Relaxed structures: LaCo4B

In LaCo4B, one La atom in 6 (18-fold site) was replaced by Y, Zr or Gd. All runs used one cell of 36 atoms, in which the atoms and the lattice relaxed.

LaCo4B (P6/mmm), spin-polarized, relaxed in PBEsol:
{"group": "P6/mmm", "cell": {"a": 5.058, "c": 6.732}, "sites": [["B", "2d", "1/3", "2/3", 0.5], ["Co", "2c", "1/3", "2/3", 0], ["Co", "6i", 0, 0.5, 0.2895], ["La", "1a", 0, 0, 0], ["La", "1b", 0, 0, 0.5]]}

LaCo4B (started in P6/mmm), spin-polarized, relaxed in HSE06 (doubtful):
{"group": "P-31m", "cell": {"a": 5.438, "c": 6.577}, "sites": [["B", "2d", "1/3", "2/3", 0.5], ["Co", "2c", "1/3", "2/3", 0], ["Co", "6k", 0, 0.4999, 0.7187], ["La", "1a", 0, 0, 0], ["La", "1b", 0, 0, 0.5]]}

Y substituting for La (18-fold site) in LaCo4B (P6/mmm), 1 in 6, spin-polarized, relaxed in PBEsol:
{"group": "R-3m", "cell": {"a": 8.714, "c": 20.246}, "sites": [["B", "18g", 0, 0.3302, 0.5], ["Co", "18f", 0, 0.3321, 0], ["Co", "18h", 0.0006, 0.5003, 0.5695], ["Co", "18h", 0.0045, 0.5022, 0.2369], ["Co", "18h", 0.0049, 0.5024, 0.0963], ["La", "3a", 0, 0, 0], ["La", "6c", 0, 0, 0.1669], ["La", "6c", 0, 0, 0.3331], ["Y", "3b", 0, 0, 0.5]]}

Y substituting for La (18-fold site) in LaCo4B (P6/mmm), 1 in 6, spin-polarized, relaxed in r2SCAN (doubtful):
{"group": "R-3m", "cell": {"a": 8.888, "c": 20.249}, "sites": [["B", "18g", 0, 0.3308, 0.5], ["Co", "18f", 0, 0.3321, 0], ["Co", "18h", 0.0017, 0.5008, 0.4307], ["Co", "18h", 0.006, 0.503, 0.0957], ["Co", "18h", 0.0079, 0.504, 0.2367], ["La", "3a", 0, 0, 0], ["La", "6c", 0, 0, 0.1653], ["La", "6c", 0, 0, 0.3324], ["Y", "3b", 0, 0, 0.5]]}

Zr substituting for La (18-fold site) in LaCo4B (P6/mmm), 1 in 6, spin-polarized, relaxed in PBEsol:
{"group": "R-3m", "cell": {"a": 8.665, "c": 20.292}, "sites": [["B", "18g", 0, 0.3292, 0.5], ["Co", "18f", 0, 0.3311, 0], ["Co", "18h", 0.001, 0.5005, 0.5693], ["Co", "18h", 0.0106, 0.5053, 0.2367], ["Co", "18h", 0.0114, 0.5057, 0.0966], ["La", "3a", 0, 0, 0], ["La", "6c", 0, 0, 0.167], ["La", "6c", 0, 0, 0.3323], ["Zr", "3b", 0, 0, 0.5]]}

Zr substituting for La (18-fold site) in LaCo4B (P6/mmm), 1 in 6, spin-polarized, relaxed in r2SCAN (doubtful):
{"group": "R-3m", "cell": {"a": 8.856, "c": 20.229}, "sites": [["B", "18g", 0, 0.3302, 0.5], ["Co", "18f", 0, 0.3329, 0], ["Co", "18h", 0.0003, 0.5002, 0.4308], ["Co", "18h", 0.0131, 0.5066, 0.0964], ["Co", "18h", 0.014, 0.507, 0.2363], ["La", "3a", 0, 0, 0], ["La", "6c", 0, 0, 0.1659], ["La", "6c", 0, 0, 0.3318], ["Zr", "3b", 0, 0, 0.5]]}

Zr substituting for La (18-fold site) in LaCo4B (P6/mmm), 1 in 6, spin-polarized, relaxed in HSE06 (doubtful):
{"group": "R-3m", "cell": {"a": 9.208, "c": 20.418}, "sites": [["B", "18g", 0, 0.331, 0.5], ["Co", "18f", 0, 0.3358, 0], ["Co", "18h", 0.0063, 0.5032, 0.0963], ["Co", "18h", 0.0101, 0.5051, 0.4297], ["Co", "18h", 0.0208, 0.5104, 0.2355], ["La", "3a", 0, 0, 0], ["La", "6c", 0, 0, 0.1645], ["La", "6c", 0, 0, 0.3379], ["Zr", "3b", 0, 0, 0.5]]}

Gd substituting for La (18-fold site) in LaCo4B (P6/mmm), 1 in 6, spin-polarized, relaxed in PBEsol:
{"group": "R-3m", "cell": {"a": 8.722, "c": 20.222}, "sites": [["B", "18g", 0, 0.3306, 0.5], ["Co", "18f", 0, 0.3318, 0], ["Co", "18h", 0.0005, 0.5002, 0.5697], ["Co", "18h", 0.0037, 0.5019, 0.2369], ["Co", "18h", 0.0041, 0.502, 0.0963], ["Gd", "3b", 0, 0, 0.5], ["La", "3a", 0, 0, 0], ["La", "6c", 0, 0, 0.167], ["La", "6c", 0, 0, 0.3334]]}

Gd substituting for La (18-fold site) in LaCo4B (P6/mmm), 1 in 6, spin-polarized, relaxed in r2SCAN:
{"group": "R-3m", "cell": {"a": 8.894, "c": 20.22}, "sites": [["B", "18g", 0, 0.3308, 0.5], ["Co", "18f", 0, 0.3321, 0], ["Co", "18h", 0.0022, 0.5011, 0.4308], ["Co", "18h", 0.0046, 0.5023, 0.0957], ["Co", "18h", 0.007, 0.5035, 0.2367], ["Gd", "3b", 0, 0, 0.5], ["La", "3a", 0, 0, 0], ["La", "6c", 0, 0, 0.165], ["La", "6c", 0, 0, 0.3326]]}
